Relaxed structures: La2ZnTiO6

In La2ZnTiO6, one La atom in 8 was replaced by Sc or Hf. All runs used one cell of 40 atoms, in which the atoms and the lattice relaxed.

La2ZnTiO6 (P21/c), relaxed in r2SCAN+D3(BJ):
{"group": "P2_1/c", "cell": {"a": 5.553, "b": 5.604, "c": 9.621, "beta": 125.19}, "sites": [["La", "4e", 0.2568, 0.0374, 0.7493], ["O", "4e", 0.1777, 0.0193, 0.2585], ["O", "4e", 0.2626, 0.7032, 0.0418], ["O", "4e", 0.3419, 0.2193, 0.044], ["Ti", "2d", 0.5, 0, 0.5], ["Zn", "2a", 0, 0, 0]]}

La2ZnTiO6 (P21/c), relaxed in HSEsol:
{"group": "P2_1/c", "cell": {"a": 5.509, "b": 5.582, "c": 9.549, "beta": 125.18}, "sites": [["La", "4e", 0.2578, 0.0406, 0.7492], ["O", "4e", 0.1773, 0.0213, 0.2591], ["O", "4e", 0.2632, 0.7018, 0.0422], ["O", "4e", 0.3441, 0.2198, 0.0451], ["Ti", "2d", 0.5, 0, 0.5], ["Zn", "2a", 0, 0, 0]]}

Sc substituting for La in La2ZnTiO6 (P21/c), 1 in 8, relaxed in HSE06:
40
Lattice="5.511 5.6343 -0.0014 -5.489 5.6127 -0.0056 -5.492 -0.0157 7.8503" pbc="T T T"
Zn 0 0.05 0.031
Ti -2.645 2.806 0.024
Ti 2.713 2.84 0.034
Zn 0.002 5.608 0.013
O -3.812 4.364 0.384
O 1.594 4.373 0.445
O 1.3 7.309 0.436
O 1.066 1.814 0.489
O -1.91 2.681 1.852
Sc 0.176 3.113 1.919
O -2.263 8.303 1.901
O -0.461 5.263 2.039
O -5.951 5.412 2.03
La -2.795 5.88 1.958
La 2.72 5.865 1.975
La 0.05 8.688 1.964
O -4.564 7.339 3.389
O 1.521 4.441 3.548
O 1.132 7.176 3.513
O -3.917 4.532 3.604
Zn -2.679 2.811 3.867
Ti 0.002 5.541 3.891
Ti -5.518 5.667 3.886
Zn -2.772 8.417 3.907
O -1.545 6.72 4.18
O -6.579 4.05 4.273
O -7.081 6.705 4.261
O -1.119 4.051 4.387
La -5.546 2.535 5.844
O 0.483 5.733 5.81
O -5.008 5.832 5.782
La -8.17 5.339 5.877
La -2.682 5.37 5.863
La -5.523 8.217 5.916
O -3.221 2.899 6.004
O -3.189 8.519 5.956
O -6.698 3.949 7.393
O -1.631 6.835 7.422
O -6.729 9.552 7.543
O -7.189 6.81 7.562

Sc substituting for La in La2ZnTiO6 (P21/c), 1 in 8, relaxed in PBEsol:
40
Lattice="5.4831 5.6127 -0.0033 -5.4712 5.6009 -0.0045 -5.4713 -0.0112 7.8068" pbc="T T T"
Zn 0.004 0.047 0.027
Ti -2.643 2.799 0.022
Ti 2.697 2.832 0.031
Zn -0.003 5.597 0.014
O -3.803 4.365 0.384
O 1.594 4.375 0.426
O 1.271 7.287 0.433
O 1.045 1.816 0.485
O -1.901 2.67 1.858
Sc 0.161 3.105 1.912
La -2.79 5.877 1.947
O -2.262 8.286 1.897
O -0.466 5.245 2.017
O -5.929 5.412 2.009
La 2.703 5.855 1.964
La 0.044 8.673 1.951
O -4.554 7.336 3.368
O 1.528 4.434 3.534
O 1.122 7.165 3.49
O -3.896 4.519 3.582
Zn -2.68 2.803 3.845
Ti -0.003 5.526 3.869
Ti -5.498 5.65 3.871
Zn -2.772 8.389 3.888
O -7.065 6.693 4.243
O -1.558 6.703 4.158
O -6.558 4.035 4.251
O -1.119 4.03 4.36
La -5.526 2.522 5.813
La -8.147 5.32 5.844
La -2.676 5.344 5.832
O 0.471 5.712 5.791
O -4.993 5.811 5.765
La -5.517 8.182 5.884
O -3.184 8.488 5.916
O -3.204 2.884 5.951
O -6.661 3.942 7.352
O -1.631 6.807 7.379
O -7.165 6.789 7.515
O -6.694 9.529 7.499

Sc substituting for La in La2ZnTiO6 (P21/c), 1 in 8, relaxed in r2SCAN:
40
Lattice="5.5227 5.6275 -0.0022 -5.5055 5.6106 -0.0052 -5.5069 -0.0136 7.8564" pbc="T T T"
Zn 0.001 0.047 0.03
Ti -2.653 2.804 0.026
Ti 2.716 2.835 0.032
Zn 0.001 5.61 0.011
O -3.837 4.364 0.371
O 1.584 4.368 0.427
O 1.296 7.29 0.43
O 1.061 1.805 0.487
O -1.919 2.69 1.864
Sc 0.171 3.113 1.92
O -2.289 8.316 1.91
O -0.451 5.271 2.031
O -5.954 5.414 2.022
La 2.734 5.841 1.974
La -2.804 5.864 1.96
La 0.039 8.664 1.966
O -4.573 7.338 3.395
O 1.146 7.172 3.527
O 1.52 4.427 3.557
O -3.928 4.515 3.616
Zn -2.69 2.807 3.871
Ti -0.001 5.541 3.894
Ti -5.532 5.665 3.89
Zn -2.784 8.41 3.911
O -1.553 6.731 4.174
O -6.612 4.049 4.268
O -7.101 6.712 4.259
O -1.133 4.047 4.374
La -5.556 2.551 5.85
O 0.466 5.716 5.827
O -5.036 5.819 5.798
La -8.202 5.353 5.881
La -2.697 5.381 5.87
La -5.537 8.226 5.918
O -3.187 8.495 5.949
O -3.215 2.878 5.997
O -6.714 3.957 7.409
O -1.628 6.826 7.441
O -7.195 6.809 7.583
O -6.753 9.559 7.553

Hf substituting for La in La2ZnTiO6 (P21/c), 1 in 8, spin-polarized, relaxed in HSE06:
40
Lattice="5.5162 5.644 0.0174 -5.5058 5.6338 0.0058 -5.4976 0.0109 7.8656" pbc="T T T"
Zn -0.004 0.037 0.044
Ti -2.664 2.815 0.03
Ti 2.753 2.831 0.027
Zn 0.013 5.667 0.019
O -3.868 4.423 0.409
O 1.196 7.319 0.444
O 1.03 1.85 0.512
O 1.578 4.353 0.555
O -1.802 2.726 1.944
Hf 0.218 3.215 1.915
O -2.273 8.284 1.926
La -2.822 5.886 1.975
La 2.725 5.973 1.955
La 0.032 8.721 2
O -0.502 5.288 2.053
O -6 5.426 2.068
O 1.441 4.391 3.41
O -4.631 7.403 3.361
O 1.153 7.191 3.513
O -3.939 4.568 3.626
Zn -2.668 2.834 3.915
Ti 0.001 5.598 3.935
Ti -5.567 5.687 3.911
Zn -2.769 8.466 3.918
O -1.524 6.751 4.201
O -6.593 4.074 4.314
O -7.116 6.719 4.316
O -1.119 4.093 4.431
O 0.537 5.734 5.795
O -5.016 5.89 5.795
La -5.56 2.546 5.894
La -2.694 5.421 5.877
La -5.508 8.263 5.942
O -3.195 8.537 5.911
O -3.252 2.973 6.047
La -8.145 5.304 5.959
O -1.603 6.815 7.434
O -6.588 3.976 7.467
O -7.258 6.848 7.584
O -6.754 9.581 7.588

Hf substituting for La in La2ZnTiO6 (P21/c), 1 in 8, spin-polarized, relaxed in PBEsol:
40
Lattice="5.4747 5.6377 0.0032 -5.4752 5.6382 -0.0064 -5.4631 -0.002 7.8023" pbc="T T T"
Zn -0.004 0.035 0.023
Ti -2.642 2.812 0.01
Ti 2.719 2.829 0.029
Zn -0.001 5.666 0.007
O -3.805 4.402 0.389
O 1.004 1.837 0.513
O 1.525 4.353 0.534
O 1.267 7.326 0.452
O -1.806 2.696 1.865
Hf 0.221 3.208 1.923
La -2.824 5.923 1.947
O -2.26 8.317 1.908
O -0.517 5.274 2.006
O -5.93 5.441 2.009
La 2.719 5.914 1.959
La 0.043 8.739 1.96
O -4.589 7.417 3.341
O 1.446 4.376 3.394
O 1.127 7.185 3.472
O -3.892 4.536 3.584
Zn -2.678 2.819 3.861
Ti -0.017 5.6 3.886
Ti -5.51 5.68 3.879
Zn -2.752 8.454 3.896
O -7.095 6.726 4.236
O -1.573 6.738 4.162
O -6.571 4.061 4.269
O -1.119 4.046 4.357
La -5.537 2.534 5.822
La -2.673 5.356 5.829
O 0.494 5.724 5.775
O -4.98 5.869 5.766
La -8.112 5.345 5.875
La -5.518 8.244 5.864
O -3.187 8.554 5.902
O -3.226 2.913 5.962
O -6.616 3.973 7.366
O -1.625 6.836 7.356
O -7.154 6.84 7.494
O -6.698 9.604 7.499

Hf substituting for La in La2ZnTiO6 (P21/c), 1 in 8, spin-polarized, relaxed in r2SCAN:
40
Lattice="5.5347 5.6375 0.0238 -5.523 5.6261 0.0086 -5.513 0.0168 7.8614" pbc="T T T"
Zn 0.004 0.036 0.04
Ti -2.674 2.807 0.034
Ti 2.762 2.829 0.032
Zn 0.008 5.657 0.016
O -3.881 4.412 0.401
O 1.207 7.313 0.437
O 1.025 1.842 0.512
O 1.572 4.352 0.537
O -1.804 2.747 1.94
Hf 0.219 3.212 1.914
O -2.298 8.289 1.941
O -0.48 5.3 2.043
La -2.822 5.859 1.984
La 2.75 5.962 1.95
La 0.022 8.694 2.011
O -5.995 5.423 2.055
O 1.45 4.378 3.424
O -4.644 7.402 3.369
O 1.173 7.19 3.539
O -3.95 4.548 3.643
Zn -2.687 2.83 3.928
Ti 0.007 5.595 3.94
Ti -5.584 5.686 3.911
Zn -2.776 8.457 3.924
O -1.528 6.762 4.192
O -6.631 4.07 4.3
O -7.138 6.728 4.31
O -1.136 4.09 4.413
O 0.521 5.711 5.819
O -5.045 5.873 5.812
La -5.569 2.561 5.893
La -2.706 5.437 5.884
La -5.524 8.272 5.941
O -3.188 8.501 5.918
O -3.241 2.951 6.032
La -8.178 5.308 5.96
O -6.612 3.979 7.473
O -1.6 6.812 7.451
O -7.261 6.843 7.601
O -6.776 9.591 7.598

Hf substituting for La in La2ZnTiO6 (P21/c), 1 in 8, spin-polarized, relaxed in r2SCAN+D3(BJ):
40
Lattice="5.5206 5.6155 0.0241 -5.5089 5.6041 0.0101 -5.4998 0.018 7.8298" pbc="T T T"
Zn 0.005 0.034 0.036
Ti -2.67 2.794 0.036
Ti 2.753 2.817 0.031
O -3.87 4.39 0.397
O 1.202 7.282 0.435
O 1.022 1.832 0.505
O 1.569 4.339 0.525
O -1.808 2.741 1.939
Hf 0.213 3.203 1.9
La 2.748 5.935 1.944
O -2.298 8.261 1.935
O -0.475 5.289 2.032
O -5.973 5.405 2.043
La -2.813 5.832 1.977
La 0.019 8.655 2.006
O 1.447 4.361 3.413
O -4.632 7.374 3.359
O 1.171 7.163 3.532
O -3.942 4.526 3.633
Zn -2.685 2.819 3.914
Ti 0.008 5.575 3.926
Ti -5.567 5.667 3.895
Zn -2.771 8.423 3.91
O -1.524 6.742 4.175
O -6.62 4.055 4.28
O -7.12 6.705 4.293
O -1.136 4.076 4.39
O 0.517 5.685 5.803
O -5.037 5.845 5.794
La -5.554 2.557 5.869
La -8.157 5.292 5.936
La -2.703 5.42 5.864
La -5.511 8.245 5.919
O -3.176 8.461 5.897
O -3.228 2.933 6.001
O -1.597 6.787 7.428
O -6.59 3.962 7.456
O -7.24 6.815 7.573
O -6.757 9.559 7.57
Zn -5.491 5.658 7.844

Hf substituting for La in La2ZnTiO6 (P21/c), 1 in 8, spin-polarized, relaxed in HSEsol:
40
Lattice="5.4722 5.5893 0.0217 -5.4675 5.5847 0.0097 -5.4563 0.0194 7.7832" pbc="T T T"
Zn 0.004 0.031 0.034
Ti -2.652 2.785 0.035
Ti 2.728 2.805 0.03
Zn 0.006 5.621 0.018
O -3.844 4.383 0.401
O 1.184 7.25 0.443
O 1.023 1.829 0.498
O 1.563 4.319 0.528
O -1.799 2.709 1.932
Hf 0.206 3.194 1.885
La 2.716 5.918 1.934
O -2.275 8.222 1.915
O -0.49 5.256 2.026
O -5.935 5.389 2.04
La -2.805 5.829 1.962
La 0.022 8.638 1.99
O -4.597 7.341 3.336
O 1.428 4.347 3.379
O 1.148 7.127 3.499
O -3.917 4.517 3.606
Zn -2.663 2.809 3.887
Ti -5.525 5.647 3.875
Ti 0.002 5.553 3.897
Zn -2.755 8.392 3.881
O -1.516 6.704 4.153
O -6.561 4.043 4.261
O -7.066 6.672 4.274
O -1.124 4.061 4.373
O -4.994 5.834 5.748
La -5.518 2.533 5.835
La -2.679 5.383 5.825
O 0.517 5.67 5.753
La -8.088 5.258 5.905
La -5.482 8.202 5.883
O -3.164 8.447 5.86
O -3.206 2.936 5.97
O -6.528 3.942 7.414
O -1.589 6.754 7.373
O -7.193 6.794 7.518
O -6.707 9.513 7.52
